Relaxed structures: KSeO4

In KSeO4, every K atom was replaced by Na, Rb or Cs. Each began in the structure of KSeO4, and the atoms and the lattice relaxed within its symmetry.

KSeO4 (P-1), relaxed in OFR2 (VASP):
{"group": "P-1", "cell": {"a": 5.186, "b": 5.84, "c": 7.159, "alpha": 106.63, "beta": 106.11, "gamma": 91.14}, "sites": [["K", "2i", 0.1177, 0.3065, 0.2289], ["O", "2i", 0.2278, 0.0847, 0.8685], ["O", "2i", 0.2369, 0.3959, 0.6339], ["O", "2i", 0.2937, 0.6597, 0.0987], ["O", "2i", 0.4355, 0.9517, 0.5644], ["Se", "2i", 0.3971, 0.224, 0.764]]}

KSeO4 (P-1), relaxed in HISS (our DFT code):
{"group": "P-1", "cell": {"a": 5.41, "b": 6.239, "c": 6.878, "alpha": 106.61, "beta": 102.25, "gamma": 95.12}, "sites": [["K", "2i", 0.0437, 0.3164, 0.2109], ["O", "2i", 0.2349, 0.3519, 0.6176], ["O", "2i", 0.2399, 0.1013, 0.8799], ["O", "2i", 0.3242, 0.651, 0.1211], ["O", "2i", 0.4382, 0.967, 0.5701], ["Se", "2i", 0.3939, 0.2188, 0.7544]]}

KSeO4 (P-1), relaxed in LDA (CP2K):
{"group": "P-1", "cell": {"a": 5.054, "b": 5.77, "c": 7.038, "alpha": 106.12, "beta": 106.0, "gamma": 91.13}, "sites": [["K", "2i", 0.1181, 0.3046, 0.2307], ["O", "2i", 0.2279, 0.0836, 0.8744], ["O", "2i", 0.2328, 0.396, 0.6328], ["O", "2i", 0.2889, 0.653, 0.0943], ["O", "2i", 0.4423, 0.9532, 0.5679], ["Se", "2i", 0.3977, 0.2264, 0.768]]}

NaSeO4 (P-1), relaxed in r2SCAN (our DFT code):
{"group": "P-1", "cell": {"a": 5.01, "b": 5.774, "c": 6.279, "alpha": 102.36, "beta": 103.57, "gamma": 97.11}, "sites": [["Na", "2i", 0.0345, 0.3143, 0.2075], ["O", "2i", 0.2059, 0.3694, 0.6019], ["O", "2i", 0.219, 0.0914, 0.9081], ["O", "2i", 0.302, 0.6267, 0.1056], ["O", "2i", 0.4295, 0.9568, 0.5779], ["Se", "2i", 0.3839, 0.2272, 0.764]]}

NaSeO4 (P-1), relaxed in HISS (our DFT code):
{"group": "P-1", "cell": {"a": 5.098, "b": 5.818, "c": 6.221, "alpha": 103.22, "beta": 103.13, "gamma": 97.72}, "sites": [["Na", "2i", 0.0271, 0.3163, 0.2024], ["O", "2i", 0.21, 0.3602, 0.5992], ["O", "2i", 0.2212, 0.0944, 0.9043], ["O", "2i", 0.3124, 0.6278, 0.1086], ["O", "2i", 0.4291, 0.9621, 0.5748], ["Se", "2i", 0.3829, 0.2252, 0.7603]]}

NaSeO4 (P-1), relaxed in LDA (CP2K):
{"group": "P-1", "cell": {"a": 4.842, "b": 5.638, "c": 6.281, "alpha": 101.96, "beta": 104.0, "gamma": 95.76}, "sites": [["Na", "2i", 0.0503, 0.3104, 0.2158], ["O", "2i", 0.2, 0.3781, 0.6051], ["O", "2i", 0.219, 0.0855, 0.9152], ["O", "2i", 0.2882, 0.6202, 0.0957], ["O", "2i", 0.4424, 0.954, 0.5833], ["Se", "2i", 0.3869, 0.2304, 0.7724]]}

RbSeO4 (P-1), relaxed in PBEsol (our DFT code):
{"group": "P-1", "cell": {"a": 5.445, "b": 6.129, "c": 7.377, "alpha": 106.99, "beta": 104.4, "gamma": 91.05}, "sites": [["O", "2i", 0.2408, 0.0949, 0.8607], ["O", "2i", 0.2584, 0.3871, 0.638], ["O", "2i", 0.306, 0.6736, 0.1135], ["O", "2i", 0.4397, 0.9603, 0.5644], ["Rb", "2i", 0.1006, 0.305, 0.224], ["Se", "2i", 0.4053, 0.2212, 0.7577]]}

RbSeO4 (P-1), relaxed in r2SCAN (our DFT code) (doubtful: it relaxed to a cell whose proportions differ from the given one's by over 8%):
{"group": "P-1", "cell": {"a": 5.525, "b": 5.722, "c": 7.541, "alpha": 71.77, "beta": 73.52, "gamma": 88.58}, "sites": [["O", "2i", 0.2104, 0.1047, 0.1695], ["O", "2i", 0.2921, 0.4345, 0.3494], ["O", "2i", 0.3106, 0.7041, 0.8925], ["O", "2i", 0.4205, 0.9563, 0.4517], ["Rb", "2i", 0.1307, 0.3033, 0.7739], ["Se", "2i", 0.4011, 0.228, 0.2471]]}

RbSeO4 (P-1), relaxed in HSE06 (our DFT code):
{"group": "P-1", "cell": {"a": 5.539, "b": 6.384, "c": 7.322, "alpha": 106.86, "beta": 102.85, "gamma": 92.89}, "sites": [["O", "2i", 0.2468, 0.0992, 0.8629], ["O", "2i", 0.2538, 0.3618, 0.6283], ["O", "2i", 0.3188, 0.6734, 0.128], ["O", "2i", 0.4397, 0.9661, 0.566], ["Rb", "2i", 0.0695, 0.311, 0.216], ["Se", "2i", 0.4029, 0.2149, 0.7502]]}

RbSeO4 (P-1), relaxed in HISS (our DFT code):
{"group": "P-1", "cell": {"a": 5.549, "b": 6.393, "c": 7.227, "alpha": 107.95, "beta": 102.63, "gamma": 93.71}, "sites": [["O", "2i", 0.2447, 0.1004, 0.8634], ["O", "2i", 0.2502, 0.3538, 0.6255], ["O", "2i", 0.3257, 0.6668, 0.1258], ["O", "2i", 0.4389, 0.9675, 0.5651], ["Rb", "2i", 0.0606, 0.3158, 0.214], ["Se", "2i", 0.3991, 0.2146, 0.7499]]}

CsSeO4 (P-1), relaxed in r2SCAN (our DFT code):
{"group": "P-1", "cell": {"a": 5.712, "b": 5.848, "c": 7.823, "alpha": 74.11, "beta": 70.69, "gamma": 86.41}, "sites": [["Cs", "2i", 0.3083, 0.129, 0.7757], ["O", "2i", 0.0346, 0.5906, 0.5374], ["O", "2i", 0.1385, 0.1842, 0.1998], ["O", "2i", 0.2596, 0.6607, 0.1123], ["O", "2i", 0.4637, 0.3352, 0.3391], ["Se", "2i", 0.2358, 0.3977, 0.2557]]}

CsSeO4 (P-1), relaxed in OFR2 (VASP) (doubtful: it relaxed to a cell whose proportions differ from the given one's by over 8%):
{"group": "P-1", "cell": {"a": 5.559, "b": 5.827, "c": 7.742, "alpha": 73.73, "beta": 70.94, "gamma": 85.97}, "sites": [["Cs", "2i", 0.3076, 0.1332, 0.7745], ["O", "2i", 0.0371, 0.5953, 0.535], ["O", "2i", 0.1456, 0.1693, 0.2011], ["O", "2i", 0.2619, 0.6595, 0.104], ["O", "2i", 0.4827, 0.3344, 0.3391], ["Se", "2i", 0.2436, 0.3925, 0.2533]]}

CsSeO4 (P-1), relaxed in HSE06 (our DFT code):
{"group": "P-1", "cell": {"a": 5.719, "b": 6.332, "c": 7.835, "alpha": 72.35, "beta": 75.97, "gamma": 89.93}, "sites": [["Cs", "2i", 0.1089, 0.3049, 0.7775], ["O", "2i", 0.247, 0.098, 0.1642], ["O", "2i", 0.2969, 0.3903, 0.3507], ["O", "2i", 0.3088, 0.7182, 0.8647], ["O", "2i", 0.4312, 0.9653, 0.4462], ["Se", "2i", 0.4158, 0.2101, 0.2547]]}

CsSeO4 (P-1), relaxed in HISS (our DFT code):
{"group": "P-1", "cell": {"a": 5.694, "b": 6.341, "c": 7.761, "alpha": 108.78, "beta": 104.08, "gamma": 90.35}, "sites": [["Cs", "2i", 0.1053, 0.3094, 0.2211], ["O", "2i", 0.2447, 0.0956, 0.8348], ["O", "2i", 0.2883, 0.3808, 0.6465], ["O", "2i", 0.3162, 0.7094, 0.1316], ["O", "2i", 0.4339, 0.9653, 0.554], ["Se", "2i", 0.411, 0.2086, 0.745]]}

RbSeO4 (P-1), held on the lattice of KSeO4, relaxed in PBEsol (our DFT code):
{"group": "P-1", "cell": {"a": 5.314, "b": 6.123, "c": 6.975, "alpha": 105.47, "beta": 103.25, "gamma": 93.47}, "sites": [["O", "2i", 0.245, 0.0905, 0.8833], ["O", "2i", 0.265, 0.386, 0.6461], ["O", "2i", 0.2898, 0.673, 0.1055], ["O", "2i", 0.4351, 0.9602, 0.5686], ["Rb", "2i", 0.0982, 0.3101, 0.2339], ["Se", "2i", 0.4124, 0.2195, 0.7693]]}

RbSeO4 (P-1), held on the lattice of KSeO4, relaxed in r2SCAN (our DFT code):
{"group": "P-1", "cell": {"a": 5.254, "b": 5.983, "c": 7.103, "alpha": 106.48, "beta": 105.02, "gamma": 91.98}, "sites": [["O", "2i", 0.2314, 0.0856, 0.8651], ["O", "2i", 0.2716, 0.401, 0.6538], ["O", "2i", 0.2877, 0.6908, 0.1035], ["O", "2i", 0.422, 0.9575, 0.5576], ["Rb", "2i", 0.1301, 0.3111, 0.2368], ["Se", "2i", 0.4082, 0.217, 0.7659]]}

RbSeO4 (P-1), held on the lattice of KSeO4, relaxed in HSE06 (our DFT code):
{"group": "P-1", "cell": {"a": 5.407, "b": 6.28, "c": 6.941, "alpha": 105.65, "beta": 102.15, "gamma": 94.91}, "sites": [["O", "2i", 0.2492, 0.0946, 0.8842], ["O", "2i", 0.2619, 0.366, 0.6379], ["O", "2i", 0.3021, 0.6728, 0.1163], ["O", "2i", 0.436, 0.9639, 0.5691], ["Rb", "2i", 0.0733, 0.3152, 0.2275], ["Se", "2i", 0.4097, 0.2143, 0.7628]]}

RbSeO4 (P-1), held on the lattice of KSeO4, relaxed in HISS (our DFT code):
{"group": "P-1", "cell": {"a": 5.411, "b": 6.236, "c": 6.877, "alpha": 106.6, "beta": 102.24, "gamma": 95.08}, "sites": [["O", "2i", 0.2497, 0.0911, 0.8848], ["O", "2i", 0.2522, 0.3554, 0.6352], ["O", "2i", 0.3111, 0.6658, 0.113], ["O", "2i", 0.44, 0.9635, 0.5693], ["Rb", "2i", 0.0704, 0.3204, 0.2264], ["Se", "2i", 0.4052, 0.2119, 0.7632]]}

RbSeO4 (P-1), held on the lattice of KSeO4, relaxed in LDA (CP2K):
{"group": "P-1", "cell": {"a": 5.057, "b": 5.768, "c": 7.037, "alpha": 106.1, "beta": 105.98, "gamma": 91.13}, "sites": [["O", "2i", 0.223, 0.082, 0.8673], ["O", "2i", 0.2676, 0.423, 0.658], ["O", "2i", 0.2717, 0.6881, 0.0976], ["O", "2i", 0.4138, 0.9562, 0.553], ["Rb", "2i", 0.1507, 0.3055, 0.2434], ["Se", "2i", 0.4063, 0.2239, 0.7705]]}
